Relaxed structures: InTe

In InTe, a fraction x of the Te atoms was replaced by N. Every composition used one cell of 8 atoms with 4 of these sites, and the atoms and the lattice relaxed.

InTe (Fm-3m), relaxed in MS-B86bl (VASP):
{"group": "Fm-3m", "cell": {"a": 6.22}, "sites": [["In", "4a", 0, 0, 0], ["Te", "4b", 0, 0, 0.5]]}

In4Te3N (Pm-3m), unstable to distortion according to a learned potential, relaxed in PBEsol (VASP):
{"group": "Pm-3m", "cell": {"a": 5.918}, "sites": [["In", "1a", 0, 0, 0], ["In", "3c", 0, 0.5, 0.5], ["N", "1b", 0.5, 0.5, 0.5], ["Te", "3d", 0, 0, 0.5]]}

In4Te3N (Pm-3m), unstable to distortion according to a learned potential, relaxed in MS-B86bl (VASP):
{"group": "Pm-3m", "cell": {"a": 5.967}, "sites": [["In", "1a", 0, 0, 0], ["In", "3c", 0, 0.5, 0.5], ["N", "1b", 0.5, 0.5, 0.5], ["Te", "3d", 0, 0, 0.5]]}

In2TeN (P4/mmm), relaxed in r2SCAN (VASP):
{"group": "P4/mmm", "cell": {"a": 3.989, "c": 5.611}, "sites": [["In", "1a", 0, 0, 0], ["In", "1d", 0.5, 0.5, 0.5], ["N", "1b", 0, 0, 0.5], ["Te", "1c", 0.5, 0.5, 0]]}

In2TeN (P4/mmm), relaxed in PBEsol (VASP):
{"group": "P4/mmm", "cell": {"a": 3.964, "c": 5.575}, "sites": [["In", "1a", 0, 0, 0], ["In", "1d", 0.5, 0.5, 0.5], ["N", "1b", 0, 0, 0.5], ["Te", "1c", 0.5, 0.5, 0]]}

In2TeN (P4/mmm), relaxed in MS-B86bl (VASP):
{"group": "P4/mmm", "cell": {"a": 3.993, "c": 5.633}, "sites": [["In", "1a", 0, 0, 0], ["In", "1d", 0.5, 0.5, 0.5], ["N", "1b", 0, 0, 0.5], ["Te", "1c", 0.5, 0.5, 0]]}

In4TeN3 (Pm-3m), unstable to distortion according to a learned potential, relaxed in PBEsol (VASP):
{"group": "Pm-3m", "cell": {"a": 5.191}, "sites": [["In", "1b", 0.5, 0.5, 0.5], ["In", "3d", 0, 0, 0.5], ["N", "3c", 0, 0.5, 0.5], ["Te", "1a", 0, 0, 0]]}

In4TeN3 (Pm-3m), unstable to distortion according to a learned potential, relaxed in MS-B86bl (VASP):
{"group": "Pm-3m", "cell": {"a": 5.233}, "sites": [["In", "1b", 0.5, 0.5, 0.5], ["In", "3d", 0, 0, 0.5], ["N", "3c", 0, 0.5, 0.5], ["Te", "1a", 0, 0, 0]]}

InN (Fm-3m), relaxed in MS-B86bl (VASP):
{"group": "Fm-3m", "cell": {"a": 4.686}, "sites": [["In", "4a", 0, 0, 0], ["N", "4b", 0, 0, 0.5]]}
